Relaxed structures: TiO2

In TiO2, one Ti atom in 8 was replaced by K or Rh. All runs used one cell of 24 atoms, in which the atoms and the lattice relaxed.

TiO2 (Pbcn), relaxed in PBE0:
{"group": "Pbcn", "cell": {"a": 4.53, "b": 5.488, "c": 4.876}, "sites": [["O", "8d", 0.2283, 0.1183, 0.9191], ["Ti", "4c", 0, 0.1756, 0.25]]}

K substituting for Ti in TiO2 (Pbcn), 1 in 8, spin-polarized, relaxed in HSE06:
24
Lattice="-4.5866 0 4.9654 5.005 0 5.353 4.7958 5.6487 0.1938" pbc="T T T"
Ti 4.928 4.723 1.401
O 6.287 5.163 2.526
O 1.871 2.268 2.643
O 3.807 4.077 2.69
Ti 2.463 3.472 3.731
K 0.157 0.965 3.869
O 3.601 2.16 4.795
O -1.557 2.268 5.096
O -3.717 0.711 5.27
O 6.099 4.077 5.436
O 1.479 3.318 5.554
O 3.618 5.163 5.601
O 1.437 0.649 6.177
Ti -2.136 0.884 6.352
Ti 2.659 2.195 6.546
Ti 4.977 4.723 6.725
O 3.882 0.649 6.915
O -0.556 0.711 7.434
O 3.84 3.318 7.538
O 1.717 2.16 8.297
O 6.047 4.833 8.58
Ti 0.366 0.995 9.029
Ti 2.856 3.472 9.36
O 4.277 4.833 9.865

K substituting for Ti in TiO2 (Pbcn), 1 in 8, spin-polarized, relaxed in PBEsol (doubtful):
24
Lattice="-4.6268 0 5.0111 4.9556 0 5.3156 4.7912 5.5668 0.1523" pbc="T T T"
Ti 4.912 4.628 1.346
O 6.278 5.057 2.484
O 1.836 2.244 2.627
O 3.76 4.072 2.692
Ti 2.397 3.47 3.75
K 0.123 0.926 3.872
O 3.574 2.176 4.768
O -1.59 2.244 5.118
O -3.755 0.699 5.306
O 6.069 4.072 5.357
O 1.386 3.233 5.518
O 3.551 5.057 5.565
O 1.444 0.573 6.283
Ti -2.19 0.894 6.378
Ti 2.601 2.072 6.53
Ti 4.917 4.628 6.703
O 3.758 0.573 6.778
O -0.626 0.699 7.45
O 3.816 3.233 7.543
O 1.628 2.176 8.293
O 5.954 4.775 8.555
Ti 0.288 1.058 9.036
Ti 2.805 3.47 9.311
O 4.204 4.775 9.821

K substituting for Ti in TiO2 (Pbcn), 1 in 8, spin-polarized, relaxed in r2SCAN+D3(BJ)-ATM:
24
Lattice="-4.6757 0 4.9869 4.9716 0 5.2556 4.8237 5.5629 0.1344" pbc="T T T"
O 0.855 0.718 0.333
Ti 4.974 4.62 1.362
O 6.352 5.048 2.492
O 1.853 2.266 2.6
O 3.844 3.993 2.662
Ti 2.446 3.487 3.716
K 0.111 1.002 3.841
O 3.57 2.132 4.74
O -1.631 2.266 5.082
O 6.025 3.993 5.289
O 1.388 3.231 5.481
O 3.517 5.048 5.458
O 1.38 0.576 6.105
Ti -2.227 0.925 6.334
Ti 2.597 2.089 6.469
Ti 4.895 4.62 6.589
O 3.813 0.576 6.833
O -0.633 0.718 7.349
O 3.805 3.231 7.456
O 1.624 2.132 8.198
O 6.007 4.795 8.447
Ti 0.259 1.007 8.962
Ti 2.747 3.487 9.221
O 4.158 4.795 9.747

K substituting for Ti in TiO2 (Pbcn), 1 in 8, spin-polarized, relaxed in PBE0:
24
Lattice="-4.5911 0 4.9615 5.004 0 5.3435 4.7976 5.644 0.191" pbc="T T T"
Ti 4.931 4.718 1.397
O 6.29 5.157 2.522
O 1.869 2.268 2.639
O 3.811 4.069 2.685
Ti 2.463 3.472 3.725
K 0.155 0.967 3.864
O 3.6 2.159 4.79
O -1.56 2.268 5.09
O -3.721 0.711 5.266
O 6.094 4.069 5.426
O 1.476 3.314 5.545
O 3.614 5.157 5.589
O 1.435 0.643 6.166
Ti -2.141 0.884 6.345
Ti 2.657 2.193 6.536
Ti 4.974 4.718 6.713
O 3.878 0.643 6.906
O -0.56 0.711 7.424
O 3.838 3.314 7.528
O 1.713 2.159 8.283
O 6.046 4.833 8.56
Ti 0.361 0.996 9.017
Ti 2.851 3.472 9.347
O 4.271 4.833 9.855

Rh substituting for Ti in TiO2 (Pbcn), 1 in 8, spin-polarized, relaxed in HSE06:
24
Lattice="-4.4954 0 4.8965 4.5388 0 4.9369 4.5171 5.4805 0.0202" pbc="T T T"
Ti 2.264 1.765 1.239
Ti 4.499 4.54 1.24
O -1.034 0.661 2.003
O 3.291 3.397 2.073
O 1.237 2.107 2.866
O 5.566 4.842 2.873
Rh 0.016 0.811 3.688
Ti 2.222 3.65 3.678
O -1.205 2.107 4.509
O 3.31 2.105 4.523
O 3.501 4.842 4.542
O 8.027 4.834 4.556
O -3.458 0.658 5.286
O 1.253 3.413 5.321
O 5.776 3.397 5.342
O 1.067 0.661 5.372
Ti 2.286 1.804 6.156
Ti 4.568 4.54 6.175
O -1.004 0.658 6.986
O 3.319 3.413 6.991
O 1.262 2.105 7.789
O 5.579 4.834 7.796
Ti 0.038 0.971 8.604
Ti 2.35 3.65 8.634

Rh substituting for Ti in TiO2 (Pbcn), 1 in 8, spin-polarized, relaxed in PBEsol:
24
Lattice="-4.4965 0 4.8933 4.5469 0 4.94 4.5217 5.4932 0.0234" pbc="T T T"
Ti 2.267 1.771 1.241
Ti 4.506 4.552 1.248
O -1.033 0.667 2.009
O 3.294 3.403 2.074
O 1.237 2.11 2.875
O 5.589 4.848 2.871
Rh 0.019 0.803 3.688
Ti 2.222 3.658 3.679
O -1.199 2.11 4.5
O 3.318 2.112 4.522
O 3.492 4.848 4.551
O 8.037 4.852 4.565
O -3.456 0.659 5.285
O 1.252 3.417 5.326
O 5.787 3.403 5.348
O 1.071 0.667 5.366
Ti 2.292 1.814 6.158
Ti 4.575 4.552 6.174
O -1.002 0.659 6.983
O 3.333 3.417 6.989
O 1.267 2.112 7.793
O 5.591 4.852 7.796
Ti 0.044 0.972 8.604
Ti 2.362 3.658 8.636

Rh substituting for Ti in TiO2 (Pbcn), 1 in 8, spin-polarized, relaxed in r2SCAN:
24
Lattice="-4.508 0 4.9136 4.5533 0 4.9557 4.5306 5.51 0.0211" pbc="T T T"
Ti 2.271 1.773 1.244
Ti 4.512 4.562 1.246
O -1.041 0.664 2.009
O 3.304 3.414 2.082
O 1.239 2.121 2.877
O 5.592 4.864 2.88
Rh 0.017 0.814 3.701
Ti 2.229 3.674 3.693
O -1.205 2.121 4.525
O 3.323 2.118 4.539
O 3.503 4.864 4.564
O 8.048 4.864 4.575
O -3.464 0.66 5.304
O 1.252 3.428 5.341
O 1.075 0.664 5.393
O 5.792 3.414 5.363
Ti 2.294 1.816 6.179
Ti 4.583 4.562 6.198
O -1.01 0.66 7.011
O 3.336 3.428 7.017
O 1.264 2.118 7.819
O 5.6 4.864 7.825
Ti 0.04 0.979 8.636
Ti 2.358 3.674 8.665

Rh substituting for Ti in TiO2 (Pbcn), 1 in 8, spin-polarized, relaxed in r2SCAN+D3(BJ)-ATM:
24
Lattice="-4.4996 0 4.9056 4.5452 0 4.9481 4.5224 5.4987 0.0212" pbc="T T T"
Ti 2.267 1.77 1.242
Ti 4.504 4.553 1.244
O -1.039 0.661 2.006
O 3.298 3.404 2.079
O 1.235 2.118 2.872
O 5.583 4.855 2.874
Rh 0.017 0.813 3.695
Ti 2.226 3.666 3.688
O -1.201 2.118 4.518
O 3.318 2.117 4.532
O 3.496 4.855 4.559
O 8.032 4.857 4.569
O -3.457 0.656 5.295
O 1.248 3.419 5.332
O 1.074 0.661 5.384
O 5.781 3.404 5.354
Ti 2.29 1.813 6.169
Ti 4.576 4.553 6.189
O -1.009 0.656 7.001
O 3.331 3.419 7.007
O 1.261 2.117 7.806
O 5.592 4.857 7.812
Ti 0.04 0.976 8.622
Ti 2.353 3.666 8.651

Rh substituting for Ti in TiO2 (Pbcn), 1 in 8, spin-polarized, relaxed in PBE0:
24
Lattice="-4.4946 0 4.8955 4.5374 0 4.9354 4.516 5.4806 0.0199" pbc="T T T"
Ti 2.263 1.763 1.239
Ti 4.497 4.537 1.24
O -1.035 0.66 2.002
O 3.291 3.397 2.073
O 1.238 2.108 2.865
O 5.564 4.842 2.872
Rh 0.016 0.812 3.687
Ti 2.219 3.652 3.678
O -1.206 2.108 4.508
O 3.31 2.107 4.523
O 3.5 4.842 4.541
O 8.024 4.836 4.554
O -3.457 0.657 5.284
O 1.251 3.412 5.319
O 5.774 3.397 5.34
O 1.067 0.66 5.371
Ti 2.285 1.802 6.154
Ti 4.567 4.537 6.173
O -1.005 0.657 6.985
O 3.318 3.412 6.99
O 1.259 2.107 7.786
O 5.578 4.836 7.794
Ti 0.037 0.974 8.602
Ti 2.35 3.652 8.631
